Crystal record: Ru4Ni2AlIn5 (I4/mmm)

Ru4Ni2AlIn5 was modelled from Co2NiAl3 (P4/mmm) by replacing 83.3% of the Al by In in an ordered pattern, then replacing Co by Ru.

Method
We optimised the atoms and lattice with plane-wave r2SCAN in our DFT code, keeping the symmetry. We then ran all-electron WC (FLEUR) on the result. For comparison we relaxed it with PBEsol (our DFT code) and the machine-learned potential MACE-MPA-0.

Computing times, on virtual CPUs of a shared AMD EPYC server
Method | k-points | One run
r2SCAN (our DFT code) | 7×7×7 | 88 s on 1 CPU
PBEsol (our DFT code) | 7×7×7 | 59 s on 1 CPU
WC (FLEUR) | 7×7×7 | not given
r2SCAN (our DFT code, second run) | 7×7×7 | 44 s on 1 CPU
MACE-MPA-0 | n/a | under 1 s on 1 CPU
One run is the wall time to compute the 12-atom cell from scratch, at fixed geometry with those k-points, plus any analysis of its bands, orbitals and charges, which differs between methods.

The properties listed below are for a state with no moment on Ni. The density of states is a broadened average over interpolated bands, and can be 20% or more from the value at the Fermi level itself.

Structure
Tetragonal, I4/mmm (No. 139), with a = 4.488 Å, c = 18.483 Å
In 2b (0, 0, 1/2), 4e (0, 0, 0.3318), 4e (0, 0, 0.1665)
Al 2a (0, 0, 0)
Ru 8g (0, 1/2, 0.0824)
Ni 4d (0, 1/2, 1/4)

Properties
Formation energy (eV/atom): r2SCAN gives −0.130, PBEsol gives −0.083, MACE-MPA-0 gives −0.083
Volume per atom (Å³): r2SCAN gives 15.51, PBEsol gives 15.31, MACE-MPA-0 gives 15.95
Bulk modulus (GPa): PBEsol gives 172, MACE-MPA-0 gives 143
Density of states within 0.4 eV of E_F (states/eV per atom): r2SCAN gives 0.68, PBEsol gives 0.74, WC gives 0.74
Shear modulus (GPa): PBEsol gives 74, MACE-MPA-0 gives 63
Debye temperature from elasticity (K): PBEsol gives 362, MACE-MPA-0 gives 337
Highest phonon at Γ (cm⁻¹): r2SCAN gives 264, PBEsol gives 261, MACE-MPA-0 gives 224

It has no band gap in r2SCAN, and the states at the Fermi level are mainly Ru d.

Stability
At 0 K, r2SCAN finds no imaginary vibration at the zone centre.